Computed properties of CaLiZrIn (F-43m)

This crystal was modelled from CaMgScIn (F-43m) by replacing Mg by Li, then replacing Sc by Zr.

We optimised the atoms and lattice with plane-wave r2SCAN in our DFT code, keeping the symmetry. For comparison we relaxed it with the hybrid HSE06 (our DFT code), PBEsol (our DFT code) and the hybrid HSE12s+SOC (our DFT code).

Computing times, on virtual CPUs of a shared AMD EPYC server
Method | k-points | One run
r2SCAN (our DFT code) | 8×8×8 | 22 s on 1 CPU
PBEsol (our DFT code) | 8×8×8 | 12 s on 1 CPU
MS2 (GPAW) | 8×8×8 | not given
HSE06 (our DFT code) | 7×7×7 | 40 s on 2 CPUs
HSE12s+SOC (our DFT code) | 7×7×7 | 2.1 min on 8 CPUs
RPA@r2SCAN (VASP) | n/a | not given
One run is the wall time to compute the 4-atom cell from scratch, at fixed geometry with those k-points, plus any analysis of its bands, orbitals and charges, which differs between methods. The RPA's time for a cell covers about twenty starts of its program, on the primitive cell and several k-meshes, which count as one run.

HSE06 tends to make a metal's bands too wide and its moments too large, so a GGA is often nearer to measurement. HSE12s+SOC tends to make a metal's bands too wide and its moments too large, so a GGA is often nearer to measurement. HSE12s is a refit of the screened hybrid HSE06, with more exact exchange of half the range. The density of states is a broadened average over interpolated bands, and can be 20% or more from the value at the Fermi level itself.

data_CaLiZrIn
_symmetry_space_group_name_H-M 'F-43m'
_symmetry_Int_Tables_number 216
_cell_length_a 7.267
_cell_length_b 7.267
_cell_length_c 7.267
_cell_angle_alpha 90
_cell_angle_beta 90
_cell_angle_gamma 90
loop_
_atom_site_label
_atom_site_fract_x
_atom_site_fract_y
_atom_site_fract_z
Li1 0.25 0.25 0.25
Ca1 0 0 0
Zr1 0 0 0.5
In1 0.25 0.25 0.75

Formation energy (eV/atom): r2SCAN gives −0.080, HSE06 gives −0.026, PBEsol gives −0.043
Volume per atom (Å³): r2SCAN gives 23.99, HSE06 gives 23.93, PBEsol gives 23.18, HSE12s+SOC gives 24.05
Bulk modulus (GPa): HSE06 gives 52, PBEsol gives 53, HSE12s+SOC gives 52
Density of states at E_F (states/eV per atom): r2SCAN gives 0.72, HSE06 gives 0.56, PBEsol gives 0.82, HSE12s+SOC gives 0.62
Shear modulus (GPa): HSE06 gives 33, PBEsol gives 32, HSE12s+SOC gives 33
Debye temperature from elasticity (K): HSE06 gives 314, PBEsol gives 309, HSE12s+SOC gives 315

It has no band gap in r2SCAN, and the states at the Fermi level are mainly Zr d. It has none in HSE06 or HSE12s+SOC either.

At 0 K, r2SCAN finds no imaginary vibration at the zone centre. The RPA's numerical error is about 5 meV per atom in a crystal with a clear gap and 15 in one without, or at times three times that, so it doesn't resolve smaller differences. In RPA@r2SCAN (VASP), at the r2SCAN geometry, this crystal's formation energy from the elements is −0.036 eV/atom.